Computed properties of SrLuF5 (Immm)

This crystal was modelled from SrScF5 (Immm) by replacing Sc by Lu.

Method
Structure relaxed by HSE06 in the program VASP. Relaxed separately: r2SCAN (VASP), the machine-learned potential PET-MAD-S 1.6 and PBEsol (GPAW).

Computing times, on virtual CPUs of a shared AMD EPYC server
Method | k-points | One run
HSE06 (VASP) | 3×3×3 | not given
PBEsol (GPAW) | 7×7×7 | 4.6 min on 4 CPUs
r2SCAN (VASP) | 7×7×7 | not given
PET-MAD-S 1.6 | n/a | under 1 s on 1 CPU
One run is the wall time to compute the 7-atom cell from scratch, at fixed geometry with those k-points, plus any analysis of its bands, orbitals and charges, which differs between methods. Semilocal runs correct the energies, forces and stresses of HSE06 (VASP) for a coarse k-mesh, and a single run's time leaves them out.

A machine-learned potential finds that this structure, once disturbed, distorts and gains at least 11 meV per atom. The HSE06 k-mesh is coarse, which can put its gap about 0.1 eV off.

Structure
The crystal is orthorhombic, Immm (No. 71), with a = 4.257 Å, b = 7.173 Å, c = 8.940 Å. Its sites are F 2d (0, 1/2, 0), 4h (1/2, 0.198, 0), 4i (0, 0, 0.263); Lu 2c (0, 0, 1/2); Sr 2a (0, 0, 0). Sr has 6 F at 2.35 to 2.56 Å; Lu has 6 F at 2.12 to 2.16 Å.

Properties
Method | Band gap (eV) | Formation energy (eV/atom) | Volume per atom (Å³) | Harmonic-mean electron mass (m_e)
HSE06 | 8.27 | −4.119 | 19.50 | n/a
r2SCAN | 6.11 | −4.225 | 19.22 | 0.607
PET-MAD-S 1.6 | n/a | −4.238 | 18.86 | n/a
PBEsol | 5.53 | −3.903 | 19.00 | 0.596

In HSE06 the gap is direct; the valence edge is mainly F p and Lu f; the conduction edge is mainly F s, Lu s and Sr s.

Stability
At 0 K, PET-MAD-S 1.6 finds it unstable against strain.